Relaxed structures: CrPd2Au6

Films of CrPd2Au6 were cut with (001) or (100) faces. Each has the bulk's composition, and bare surfaces. Indices refer to the conventional cell of the ordered crystal (C2/m). The in-plane lattice was held at the bulk's, and all atoms relaxed.

The (100) surface of CrPd2Au6 (C2/m), 11.5 Å film, spin-polarized, not the ground state, relaxed in r2SCAN:
18
Lattice="4.03 0 0 0 6.4478 0 0 0 23.7768" pbc="T T F"
Au 2.015 3.208 6.692
Au 0 5.086 7.163
Au 2.015 0.549 7.692
Pd 0 2.465 8.371
Cr 2.015 4.535 9.026
Pd 0 6.442 9.64
Au 2.015 1.96 10.24
Au 0 3.906 10.853
Au 2.015 5.819 11.552
Au 0 1.318 12.225
Au 2.015 3.231 12.924
Au 0 5.177 13.537
Pd 2.015 0.695 14.137
Cr 0 2.602 14.751
Pd 2.015 4.672 15.406
Au 0 0.14 16.085
Au 2.015 2.051 16.614
Au 0 3.929 17.084

The (100) surface of CrPd2Au6 (C2/m), 11.5 Å film, spin-polarized, not the ground state, relaxed in PBEsol:
18
Lattice="3.9681 0 0 0 6.378 0 0 0 23.7768" pbc="T T F"
Au 1.984 3.192 6.724
Au 0 5.054 7.197
Au 1.984 0.569 7.728
Pd 0 2.478 8.409
Cr 1.984 4.502 9.043
Pd 0 0.001 9.647
Au 1.984 1.953 10.26
Au 0 3.876 10.864
Au 1.984 5.761 11.55
Au 0 1.299 12.227
Au 1.984 3.184 12.913
Au 0 5.107 13.517
Pd 1.984 0.681 14.13
Cr 0 2.558 14.734
Pd 1.984 4.582 15.367
Au 0 0.113 16.049
Au 1.984 2.006 16.58
Au 0 3.868 17.052
